Relaxed structures: Ru2Cu7Al3

One point defect at a time was put into Ru2Cu7Al3: Cu vacancy (next to 4 Al, 7 Cu and 3 Ru); Cu vacancy (next to 3 Al and 8 Cu); Al-on-Ru antisite (next to 4 Al, 9 Cu and 1 Ru). The perfect cell has 36 atoms. Its lattice was held, and the atoms relaxed.

Ru2Cu7Al3 (P3m1), relaxed in r2SCAN+SOC:
{"group": "P3m1", "cell": {"a": 4.107, "c": 10.244}, "sites": [["Al", "1a", 0, 0, 0.0602], ["Al", "1b", "1/3", "2/3", 0.2629], ["Al", "1c", "2/3", "1/3", 0.6658], ["Cu", "1a", 0, 0, 0.325], ["Cu", "1a", 0, 0, 0.5685], ["Cu", "1a", 0, 0, 0.8098], ["Cu", "1b", "1/3", "2/3", 0.0188], ["Cu", "1b", "1/3", "2/3", 0.5138], ["Cu", "1b", "1/3", "2/3", 0.768], ["Cu", "1c", "2/3", "1/3", 0.4254], ["Ru", "1c", "2/3", "1/3", 0.172], ["Ru", "1c", "2/3", "1/3", 0.9097]]}

A neutral Cu vacancy (next to 4 Al, 7 Cu and 3 Ru) in Ru2Cu7Al3 (P3m1), 36-atom cell, relaxed in r2SCAN:
{"group": "P31m", "cell": {"a": 7.113, "c": 10.246}, "sites": [["Al", "1a", 0, 0, 0.0609], ["Al", "2b", "1/3", "2/3", 0.065], ["Al", "3c", 0, 0.3305, 0.274], ["Al", "3c", 0, 0.6708, 0.6713], ["Cu", "1a", 0, 0, 0.3535], ["Cu", "1a", 0, 0, 0.8007], ["Cu", "2b", "1/3", "2/3", 0.3238], ["Cu", "2b", "1/3", "2/3", 0.5682], ["Cu", "2b", "1/3", "2/3", 0.8144], ["Cu", "3c", 0, 0.2968, 0.5277], ["Cu", "3c", 0, 0.3353, 0.0279], ["Cu", "3c", 0, 0.3368, 0.7778], ["Cu", "3c", 0, 0.6475, 0.4326], ["Ru", "3c", 0, 0.669, 0.1794], ["Ru", "3c", 0, 0.6706, 0.9157]]}

A neutral Cu vacancy (next to 4 Al, 7 Cu and 3 Ru) in Ru2Cu7Al3 (P3m1), 36-atom cell, relaxed in PBEsol:
{"group": "P31m", "cell": {"a": 7.091, "c": 10.227}, "sites": [["Al", "1a", 0, 0, 0.9423], ["Al", "2b", "1/3", "2/3", 0.9404], ["Al", "3c", 0, 0.3352, 0.3288], ["Al", "3c", 0, 0.672, 0.722], ["Cu", "1a", 0, 0, 0.2056], ["Cu", "1a", 0, 0, 0.64], ["Cu", "2b", "1/3", "2/3", 0.1912], ["Cu", "2b", "1/3", "2/3", 0.4397], ["Cu", "2b", "1/3", "2/3", 0.6828], ["Cu", "3c", 0, 0.3557, 0.568], ["Cu", "3c", 0, 0.6651, 0.2158], ["Cu", "3c", 0, 0.6654, 0.9686], ["Cu", "3c", 0, 0.7119, 0.4672], ["Ru", "3c", 0, 0.33, 0.0841], ["Ru", "3c", 0, 0.3312, 0.8212]]}

A neutral Cu vacancy (next to 4 Al, 7 Cu and 3 Ru) in Ru2Cu7Al3 (P3m1), 36-atom cell, relaxed in r2SCAN+SOC:
{"group": "P31m", "cell": {"a": 7.113, "c": 10.244}, "sites": [["Al", "1a", 0, 0, 0.9394], ["Al", "2b", "1/3", "2/3", 0.9352], ["Al", "3c", 0, 0.3293, 0.3286], ["Al", "3c", 0, 0.6696, 0.7259], ["Cu", "1a", 0, 0, 0.1996], ["Cu", "1a", 0, 0, 0.6463], ["Cu", "2b", "1/3", "2/3", 0.1858], ["Cu", "2b", "1/3", "2/3", 0.432], ["Cu", "2b", "1/3", "2/3", 0.6763], ["Cu", "3c", 0, 0.3526, 0.5674], ["Cu", "3c", 0, 0.6633, 0.2222], ["Cu", "3c", 0, 0.6647, 0.9722], ["Cu", "3c", 0, 0.7035, 0.4723], ["Ru", "3c", 0, 0.3295, 0.0841], ["Ru", "3c", 0, 0.3309, 0.8205]]}

A neutral Cu vacancy (next to 3 Al and 8 Cu) in Ru2Cu7Al3 (P3m1), 36-atom cell, relaxed in r2SCAN:
{"group": "P31m", "cell": {"a": 7.113, "c": 10.246}, "sites": [["Al", "1a", 0, 0, 0.0542], ["Al", "2b", "1/3", "2/3", 0.058], ["Al", "3c", 0, 0.3303, 0.2671], ["Al", "3c", 0, 0.6708, 0.6644], ["Cu", "1a", 0, 0, 0.3466], ["Cu", "1a", 0, 0, 0.794], ["Cu", "2b", "1/3", "2/3", 0.3168], ["Cu", "2b", "1/3", "2/3", 0.5612], ["Cu", "2b", "1/3", "2/3", 0.8074], ["Cu", "3c", 0, 0.2969, 0.5207], ["Cu", "3c", 0, 0.3352, 0.0209], ["Cu", "3c", 0, 0.3367, 0.7709], ["Cu", "3c", 0, 0.6476, 0.4256], ["Ru", "3c", 0, 0.6689, 0.1725], ["Ru", "3c", 0, 0.6705, 0.9088]]}

A neutral Cu vacancy (next to 3 Al and 8 Cu) in Ru2Cu7Al3 (P3m1), 36-atom cell, relaxed in PBEsol:
{"group": "P31m", "cell": {"a": 7.091, "c": 10.227}, "sites": [["Al", "1a", 0, 0, 0.9476], ["Al", "2b", "1/3", "2/3", 0.9471], ["Al", "3c", 0, 0.3338, 0.3358], ["Al", "3c", 0, 0.6721, 0.7294], ["Cu", "1a", 0, 0, 0.21], ["Cu", "1a", 0, 0, 0.6475], ["Cu", "2b", "1/3", "2/3", 0.1977], ["Cu", "2b", "1/3", "2/3", 0.4459], ["Cu", "2b", "1/3", "2/3", 0.6891], ["Cu", "3c", 0, 0.3554, 0.575], ["Cu", "3c", 0, 0.6648, 0.2234], ["Cu", "3c", 0, 0.6656, 0.976], ["Cu", "3c", 0, 0.7096, 0.4749], ["Ru", "3c", 0, 0.3302, 0.0911], ["Ru", "3c", 0, 0.3317, 0.8282]]}

A neutral Cu vacancy (next to 3 Al and 8 Cu) in Ru2Cu7Al3 (P3m1), 36-atom cell, relaxed in r2SCAN+SOC:
{"group": "P31m", "cell": {"a": 7.113, "c": 10.244}, "sites": [["Al", "1a", 0, 0, 0.9464], ["Al", "2b", "1/3", "2/3", 0.9421], ["Al", "3c", 0, 0.3293, 0.3355], ["Al", "3c", 0, 0.6695, 0.7328], ["Cu", "1a", 0, 0, 0.2064], ["Cu", "1a", 0, 0, 0.6533], ["Cu", "2b", "1/3", "2/3", 0.1927], ["Cu", "2b", "1/3", "2/3", 0.4389], ["Cu", "2b", "1/3", "2/3", 0.6833], ["Cu", "3c", 0, 0.3527, 0.5743], ["Cu", "3c", 0, 0.6633, 0.2291], ["Cu", "3c", 0, 0.6647, 0.9791], ["Cu", "3c", 0, 0.7035, 0.4792], ["Ru", "3c", 0, 0.3295, 0.091], ["Ru", "3c", 0, 0.3309, 0.8274]]}

A neutral Al-on-Ru antisite (next to 4 Al, 9 Cu and 1 Ru) in Ru2Cu7Al3 (P3m1), 36-atom cell, relaxed in r2SCAN:
{"group": "P31m", "cell": {"a": 7.113, "c": 10.246}, "sites": [["Al", "1a", 0, 0, 0.6589], ["Al", "1a", 0, 0, 0.9177], ["Al", "2b", "1/3", "2/3", 0.6653], ["Al", "3c", 0, 0.3428, 0.0692], ["Al", "3c", 0, 0.6682, 0.2608], ["Cu", "1a", 0, 0, 0.4187], ["Cu", "2b", "1/3", "2/3", 0.4246], ["Cu", "3c", 0, 0.3271, 0.8161], ["Cu", "3c", 0, 0.3343, 0.572], ["Cu", "3c", 0, 0.3351, 0.3272], ["Cu", "3c", 0, 0.665, 0.7637], ["Cu", "3c", 0, 0.6686, 0.5117], ["Cu", "3c", 0, 0.6749, 0.0132], ["Ru", "1a", 0, 0, 0.1641], ["Ru", "2b", "1/3", "2/3", 0.1709], ["Ru", "2b", "1/3", "2/3", 0.9088]]}

A neutral Al-on-Ru antisite (next to 4 Al, 9 Cu and 1 Ru) in Ru2Cu7Al3 (P3m1), 36-atom cell, relaxed in PBEsol:
{"group": "P31m", "cell": {"a": 7.091, "c": 10.227}, "sites": [["Al", "1a", 0, 0, 0.0829], ["Al", "1a", 0, 0, 0.3415], ["Al", "2b", "1/3", "2/3", 0.335], ["Al", "3c", 0, 0.3315, 0.7371], ["Al", "3c", 0, 0.6568, 0.9325], ["Cu", "1a", 0, 0, 0.5816], ["Cu", "2b", "1/3", "2/3", 0.5756], ["Cu", "3c", 0, 0.3253, 0.985], ["Cu", "3c", 0, 0.3313, 0.4862], ["Cu", "3c", 0, 0.3353, 0.2333], ["Cu", "3c", 0, 0.6647, 0.6744], ["Cu", "3c", 0, 0.6656, 0.4307], ["Cu", "3c", 0, 0.6722, 0.1861], ["Ru", "1a", 0, 0, 0.8363], ["Ru", "2b", "1/3", "2/3", 0.091], ["Ru", "2b", "1/3", "2/3", 0.8294]]}

A neutral Al-on-Ru antisite (next to 4 Al, 9 Cu and 1 Ru) in Ru2Cu7Al3 (P3m1), 36-atom cell, relaxed in r2SCAN+SOC:
{"group": "P31m", "cell": {"a": 7.113, "c": 10.244}, "sites": [["Al", "1a", 0, 0, 0.0823], ["Al", "1a", 0, 0, 0.3412], ["Al", "2b", "1/3", "2/3", 0.3348], ["Al", "3c", 0, 0.3318, 0.7392], ["Al", "3c", 0, 0.6573, 0.9308], ["Cu", "1a", 0, 0, 0.5813], ["Cu", "2b", "1/3", "2/3", 0.5755], ["Cu", "3c", 0, 0.3251, 0.9867], ["Cu", "3c", 0, 0.3315, 0.4882], ["Cu", "3c", 0, 0.335, 0.2363], ["Cu", "3c", 0, 0.6649, 0.6728], ["Cu", "3c", 0, 0.6658, 0.428], ["Cu", "3c", 0, 0.6728, 0.184], ["Ru", "1a", 0, 0, 0.8358], ["Ru", "2b", "1/3", "2/3", 0.0912], ["Ru", "2b", "1/3", "2/3", 0.8292]]}
